Computed properties of Hf2Ta2NbC5 (Imm2)

This crystal was built from Zr2Ta2NbC5 (Imm2; itself made from TaC by substitution) by replacing Zr by Hf.

How was it computed?
The geometry is from PBEsol (GPAW, 550 eV cutoff) under symmetry constraints. Values from the machine-learned potential SevenNet-l3i5 follow a separate relaxation.

Computing times, on virtual CPUs of a shared server
Method | k-points | One run
PBEsol (GPAW) | 10×10×10 | 6.6 min on 8 CPUs
r2SCAN+rVV10 (VASP) | 10×10×10 | not given
SevenNet-l3i5 | n/a | 1 s on 1 CPU
One run is the wall time to compute the 10-atom cell from scratch, at fixed geometry with those k-points, plus any analysis of its bands, orbitals and charges, which differs between methods.

The density of states is a broadened average over interpolated bands, and can be 20% or more from the value at the Fermi level itself. The formation energy's elemental references include diamond-cubic C.

Where are the atoms?
{"space_group": "Imm2 (No. 44)", "abc_angstrom": [3.191, 4.5, 15.95], "angles": [90, 90, 90], "sites": [["C", "2b", 0.5, 0, 0.4999], ["C", "2b", 0, 0.5, 0.4011], ["C", "2b", 0.5, 0, 0.2972], ["C", "2b", 0, 0.5, 0.202], ["C", "2b", 0.5, 0, 0.1], ["Hf", "2a", 0, 0, 0.3985], ["Hf", "2a", 0, 0, 0.6012], ["Nb", "2a", 0, 0, 0.8004], ["Ta", "2a", 0, 0, 0.9997], ["Ta", "2a", 0, 0, 0.2]]}

What is known of its stability?
At 0 K, SevenNet-l3i5 finds no imaginary vibration in a supercell of 80 atoms.

What does the calculation predict?
Property | PBEsol | SevenNet-l3i5
Formation energy (eV/atom) | −0.816 | −0.802
Volume per atom (Å³) | 11.45 | 11.75
Bulk modulus (GPa) | n/a | 289
Density of states at E_F (states/eV per atom) | 0.30 | n/a

It has no band gap in PBEsol.